Computed properties of Re3Ru5 (Pmm2)

The starting structure is that of Ru (P6_3/mmc), with 3/8 of the Ru replaced by Re in one ordered arrangement.

PBEsol: plane-wave DFT (VASP), gave the structure
MACE-MPA-0: machine-learned potential, relaxed for itself

Computing times, on virtual CPUs of a shared server
Method | k-points | One run
PBEsol (VASP) | 13×8×4 | not given
r2SCAN (Quantum ESPRESSO) | 13×8×4 | 6.5 min on 12 CPUs
MACE-MPA-0 | n/a | under 1 s on 1 CPU
One run is the wall time to compute the 8-atom cell from scratch, at fixed geometry with those k-points, plus any analysis of its bands, orbitals and charges, which differs between methods.

The density of states is a broadened average over interpolated bands, and can be 20% or more from the value at the Fermi level itself.

The crystal is orthorhombic (Pmm2). Its primitive cell in extended XYZ format, in Å:
8
Lattice="2.7175 0 0 0 4.307 0 0 0 9.4223" pbc="T T T"
Ru 0 2.153 7.872
Ru 1.359 0 8.647
Ru 1.359 0 3.908
Ru 1.359 2.153 0.79
Ru 0 0 1.565
Re 1.359 2.153 5.495
Re 0 0 6.317
Re 0 2.153 3.096

Property | Method and value
Formation energy (eV/atom) | PBEsol gives −0.044, MACE-MPA-0 gives −0.040
Volume per atom (Å³) | PBEsol gives 13.78, MACE-MPA-0 gives 14.30
Bulk modulus (GPa) | MACE-MPA-0 gives 358
Density of states at E_F (states/eV per atom) | PBEsol gives 0.75

It has no band gap in PBEsol, and the states at the Fermi level are mainly Ru d and Re d.

At 0 K, MACE-MPA-0 finds no imaginary vibration in a supercell of 64 atoms.